Crystal record: Lu4C2TeSe (R3m)

Lu4C2TeSe was derived from In2CTe (R3m; itself made from InAs by substitution) by making a 2 + 2 superlattice of Te and Se (0001) planes, then replacing In by Lu.

We optimised the atoms and lattice with plane-wave PBEsol, keeping the symmetry. We then ran the hybrid HSE06 on the result. For comparison we relaxed it with the machine-learned potential PET-OMAD-S.

Computing times, on virtual CPUs of a shared Intel Xeon (Granite Rapids) server
Method | k-points | One run
PBEsol | 4×4×4 | 3.1 min on 2 CPUs
r2SCAN+D3(BJ) | 4×4×4 | 3.4 min on 1 CPU
HSE06 | 2×2×2 | 6.2 min on 2 CPUs
PET-OMAD-S | n/a | under 1 s on 1 CPU
One run is the wall time to compute the 16-atom cell from scratch, at fixed geometry with those k-points, plus any analysis of its bands, orbitals and charges, which differs between methods.

A machine-learned potential finds that this structure, once disturbed, distorts and gains at least 465 meV per atom. Spin-orbit coupling is left out of the properties listed below, though the crystal holds Te. The formation energy's elemental references include diamond-cubic C.

The crystal is trigonal, R3m (No. 160, hexagonal axes), with a = 3.926 Å, c = 87.658 Å. Its sites are C 3a (0, 0, 0.0027), 3a (0, 0, 0.2497), 3a (0, 0, 0.4966), 3a (0, 0, 0.7496); Lu 3a (0, 0, 0.3428), 3a (0, 0, 0.5898), 3a (0, 0, 0.8368), 3a (0, 0, 0.0898), 3a (0, 0, 0.7248), 3a (0, 0, 0.9777), 3a (0, 0, 0.2248), 3a (0, 0, 0.4718); Se 3a (0, 0, 0.3752), 3a (0, 0, 0.1222); Te 3a (0, 0, 0.6244), 3a (0, 0, 0.8714).

Band gap (eV): PBEsol gives 0.00, HSE06 gives 0.49
Formation energy (eV/atom): PBEsol gives −0.503, PET-OMAD-S gives −0.482
Volume per atom (Å³): PBEsol gives 24.38, PET-OMAD-S gives 24.02

It has no band gap in PBEsol. r2SCAN+D3(BJ) in a DFT program disagrees on the formation energy, giving −0.739 eV/atom.

At 0 K, PET-OMAD-S finds it unstable, with imaginary vibration at the zone centre (down to 30i cm⁻¹).